Relaxed structures: Cu2GeSe3

A uniaxial stress strained Cu2GeSe3 along [010]. Positive strain is tensile. The atoms and the rest of the lattice relaxed, so that the only stress is the imposed one.

Cu2GeSe3 (Imm2), +0.75% uniaxial strain along [010], relaxed in r2SCAN (VASP):
{"group": "Imm2", "cell": {"a": 3.987, "b": 11.813, "c": 5.514}, "sites": [["Cu", "4d", 0, 0.3327, 0.9996], ["Ge", "2a", 0, 0, 0.9708], ["Se", "2b", 0, 0.5, 0.7461], ["Se", "4d", 0, 0.1696, 0.7381]]}

Cu2GeSe3 (Imm2), +0.75% uniaxial strain along [010], relaxed in PBEsol (GPAW):
{"group": "Imm2", "cell": {"a": 3.982, "b": 11.768, "c": 5.469}, "sites": [["Cu", "4d", 0, 0.3328, 0.0001], ["Ge", "2a", 0, 0, 0.0279], ["Se", "2b", 0, 0.5, 0.2504], ["Se", "4d", 0, 0.1712, 0.2646]]}

Cu2GeSe3 (Imm2), +1.5% uniaxial strain along [010], relaxed in r2SCAN (VASP):
{"group": "Imm2", "cell": {"a": 3.987, "b": 11.901, "c": 5.491}, "sites": [["Cu", "4d", 0, 0.3324, 0.0014], ["Ge", "2a", 0, 0, 0.0293], ["Se", "2b", 0, 0.5, 0.2526], ["Se", "4d", 0, 0.1692, 0.2614]]}

Cu2GeSe3 (Imm2), +1.5% uniaxial strain along [010], relaxed in PBEsol (GPAW):
{"group": "Imm2", "cell": {"a": 3.982, "b": 11.856, "c": 5.445}, "sites": [["Cu", "4d", 0, 0.3327, 0.0011], ["Ge", "2a", 0, 0, 0.0282], ["Se", "2b", 0, 0.5, 0.2492], ["Se", "4d", 0, 0.1709, 0.264]]}

Cu2GeSe3 (Imm2), +2.25% uniaxial strain along [010], relaxed in r2SCAN (VASP):
{"group": "Imm2", "cell": {"a": 3.986, "b": 11.989, "c": 5.468}, "sites": [["Cu", "4d", 0, 0.3321, 0.9977], ["Ge", "2a", 0, 0, 0.9704], ["Se", "2b", 0, 0.5, 0.7485], ["Se", "4d", 0, 0.1689, 0.7391]]}

Cu2GeSe3 (Imm2), +2.25% uniaxial strain along [010], relaxed in PBEsol (GPAW):
{"group": "Imm2", "cell": {"a": 3.982, "b": 11.943, "c": 5.42}, "sites": [["Cu", "4d", 0, 0.3325, 0.998], ["Ge", "2a", 0, 0, 0.9715], ["Se", "2b", 0, 0.5, 0.752], ["Se", "4d", 0, 0.1707, 0.7365]]}

Cu2GeSe3 (Imm2), +2.25% uniaxial strain along [010], other dimensions held, relaxed in r2SCAN (VASP):
{"group": "Imm2", "cell": {"a": 3.987, "b": 11.989, "c": 5.539}, "sites": [["Cu", "4d", 0, 0.3321, 0.0023], ["Ge", "2a", 0, 0, 0.0297], ["Se", "2b", 0, 0.5, 0.2524], ["Se", "4d", 0, 0.1689, 0.2604]]}

Cu2GeSe3 (Imm2), +2.25% uniaxial strain along [010], other dimensions held, relaxed in PBEsol (GPAW):
{"group": "Imm2", "cell": {"a": 3.983, "b": 11.943, "c": 5.493}, "sites": [["Cu", "4d", 0, 0.3326, 0.002], ["Ge", "2a", 0, 0, 0.0287], ["Se", "2b", 0, 0.5, 0.2488], ["Se", "4d", 0, 0.1707, 0.2631]]}
